Crystal record: Al5Ga3As4Sb4 (Pm)

This crystal was built from Ga2AsSb (R3m; itself made from GaAs by substitution) by replacing 62.5% of the Ga by Al in an ordered pattern.

How was it computed?
r2SCAN: meta-GGA DFT (VASP), gave the structure
HSE03: hybrid DFT (VASP), at the r2SCAN geometry
PBEsol: plane-wave DFT (VASP), relaxed for itself

Computing times, on virtual CPUs of a shared Intel Xeon server
Method | k-points | One run
r2SCAN (VASP) | 8×5×3 | not given
r2SCAN (GPAW) | 8×5×3 | 12 min on 8 CPUs
PBEsol (VASP) | 8×5×3 | not given
SCAN (VASP) | 8×5×3 | not given
HSE03 (VASP) | 4×3×1 | not given
One run is the wall time to compute the 16-atom cell from scratch, at fixed geometry with those k-points, plus any analysis of its bands, orbitals and charges, which differs between methods.

What does the calculation predict?
Method | Band gap (eV) | Formation energy (eV/atom) | Volume per atom (Å³) | Harmonic-mean electron mass (m_e)
r2SCAN | 0.37 | −0.352 | 26.06 | 0.091
HSE03 | 0.59 | n/a | n/a | n/a
PBEsol | 0.00 | −0.204 | 25.94 | n/a

In r2SCAN the gap is direct in this ordered cell; the valence edge is mainly Sb p; the conduction edge is mainly Ga s and As s.

What is known of its stability?
At 0 K, the machine-learned potential PET-MAD-S 1.6 finds no imaginary vibration in a supercell of 32 atoms. Its r2SCAN energy of mixing from Ga2AsSb and Al2AsSb in the R3m structure is +13 meV/atom.

Where are the atoms?
The crystal is monoclinic (Pm). Its primitive cell in POSCAR format:
Al5Ga3As4Sb4
1.0
-2.0958 3.63 0
6.2827 3.6273 0.0033
-2.0997 -1.2123 -13.7116
Al Ga As Sb
5 3 4 4
Direct
0 0.9949 0.984
0 0.751 0.2505
0.5 0.2494 0.2506
0 0.5055 0.517
0 0.2492 0.7497
0.5 0.4952 0.9855
0.5 0.0052 0.515
0.5 0.7504 0.7504
0.5 0.0654 0.6948
0 0.5644 0.6958
0 0.3094 0.9294
0.5 0.8108 0.9303
0 0.0596 0.1783
0.5 0.5596 0.1792
0 0.8151 0.4449
0.5 0.3149 0.4446